Crystal record: InLaCuGa2 (I-4m2)

This crystal was modelled from MgLaCuGa2 (I-4m2) by replacing Mg by In.

How was it computed?
r2SCAN: meta-GGA DFT (our DFT code), gave the structure
PBEsol: plane-wave DFT (our DFT code), relaxed for itself

Computing times, on virtual CPUs of a shared AMD EPYC server
Method | k-points | One run
r2SCAN (our DFT code) | 9×9×9 | 45 s on 1 CPU
PBEsol (our DFT code) | 9×9×9 | 34 s on 1 CPU
LAK (VASP) | 9×9×9 | not given
HSE06 (our DFT code) | 7×7×7 | 66 s on 4 CPUs
One run is the wall time to compute the 5-atom cell from scratch, at fixed geometry with those k-points, plus any analysis of its bands, orbitals and charges, which differs between methods.

The plasma energy is the unscreened one, from the bands' slopes on the Fermi surface, which was sampled on a fine grid of its own, and not on the k-mesh. It is not the plasmon's energy, which is shifted by transitions between bands. Among metals that have been measured, Drude fits to optical data mostly come within 10% of such values for simple and noble metals. They are up to about 40% lower for transition metals and their compounds, and lower still for strongly correlated ones. The mean over directions is a root mean square. The resistivity is only the part that phonons cause in a perfect, ordered crystal, by the Boltzmann equation with harmonic phonons and no thermal expansion. In tests, half of 74 compounds measured 1.1 to 2 times r2SCAN's value, or 1.2 to 2.1 times PBEsol's, in part from their defects. A quarter measured more, carbides often several times as much, and a few about a third less than was computed. The mean over directions is the inverse of the mean conductivity, and is near a polycrystal's value.

Where are the atoms?
The crystal is tetragonal (I-4m2). Its primitive cell in extended XYZ format, in Å:
5
Lattice="0 -4.3214 0 -4.3214 0 0 2.1607 -2.1607 -5.5243" pbc="T T T"
In 0 -2.161 -2.762
Cu -2.161 -4.321 -2.762
Ga -2.161 -2.161 -1.241
Ga 0 -4.321 -4.283
La 0 0 0

What does the calculation predict?
Formation energy (eV/atom): r2SCAN gives −0.523, PBEsol gives −0.467
Volume per atom (Å³): r2SCAN gives 20.63, PBEsol gives 20.03
Resistivity from phonons at 300 K (mean over directions), in μΩ cm: r2SCAN gives 20.8, PBEsol gives 19.9
Drude plasma energy (mean over directions), in eV: r2SCAN gives 4.30, PBEsol gives 4.25

It has no band gap in r2SCAN. It has none in HSE06 either.

What is known of its stability?
At 0 K, r2SCAN finds no imaginary vibration in a supercell of 135 atoms.